Monoclinic KRbCdZn2Se4 from first principles

This crystal was built from Rb2MgZn2Se4 (C2/m) by replacing 50% of the Rb by K in an ordered pattern, then replacing Mg by Cd.

Method
Structure relaxed by r2SCAN in our DFT code. Also run on that structure: the hybrid HSE06 (VASP) and the hybrid DD-RSH-CAM+SOC (our DFT code). Relaxed separately: PBEsol (our DFT code).

Computing times, on virtual CPUs of a shared AMD EPYC server
Method | k-points | One run
r2SCAN (our DFT code) | 6×3×6 | 1.8 min on 1 CPU
PBEsol (our DFT code) | 6×3×6 | 68 s on 1 CPU
r2SCAN+D4 (our DFT code) | 6×3×6 | 64 s on 1 CPU
TASK (VASP) | 6×3×6 | not given
HSE06 (VASP) | 4×2×4 | not given
DD-RSH-CAM+SOC (our DFT code) | 4×2×4 | 8.6 min on 6 CPUs
One run is the wall time to compute the 9-atom cell from scratch, at fixed geometry with those k-points, plus any analysis of its bands, orbitals and charges, which differs between methods. One run of DD-RSH-CAM+SOC (our DFT code) leaves out the run for its permittivity.

DD-RSH-CAM is a range-separated dielectric-dependent hybrid on PBE, with full exact exchange at short range and a share 1/ε∞ at long range. Its range is here the published mean, and isn't fitted. By the cell's electronic permittivity in r2SCAN, 1/ε∞ is 19.8%.

Structure
The crystal is monoclinic (Cm). Its primitive cell in extended XYZ format, in Å:
9
Lattice="0 4.0395 0 -2.5009 0 7.3771 8.0997 -2.0197 -0.0175" pbc="T T T"
Cd 0.061 0 0.02
Zn 5.26 0 0.102
Zn 0.347 2.02 7.25
Se 2.963 0 1.336
Se 2.581 2.02 6.023
Se 7.155 0 1.61
Se -1.521 2.02 5.723
K 0.648 0 3.959
Rb 4.902 2.02 3.416

Stability
At 0 K, r2SCAN finds no imaginary vibration at the zone centre.

Properties
Property | Method and value
Band gap (eV) | r2SCAN gives 1.88, HSE06 gives 2.25, PBEsol gives 1.30, DD-RSH-CAM+SOC gives 2.85
Formation energy (eV/atom) | r2SCAN gives −1.035, PBEsol gives −0.838
Volume per atom (Å³) | r2SCAN gives 26.80, PBEsol gives 25.95
Mean static permittivity | r2SCAN gives 14.7
Bulk modulus (GPa) | PBEsol gives 30
Harmonic-mean electron mass (m_e) | r2SCAN gives 0.212, PBEsol gives 0.177
Mean electronic permittivity | r2SCAN gives 5.06, PBEsol gives 5.82
Shear modulus (GPa) | PBEsol gives 13
Debye temperature from elasticity (K) | PBEsol gives 187

In r2SCAN the gap is direct; the valence edge is mainly Se p. TASK in the program VASP disagrees on the harmonic-mean electron mass, giving 0.355 m_e.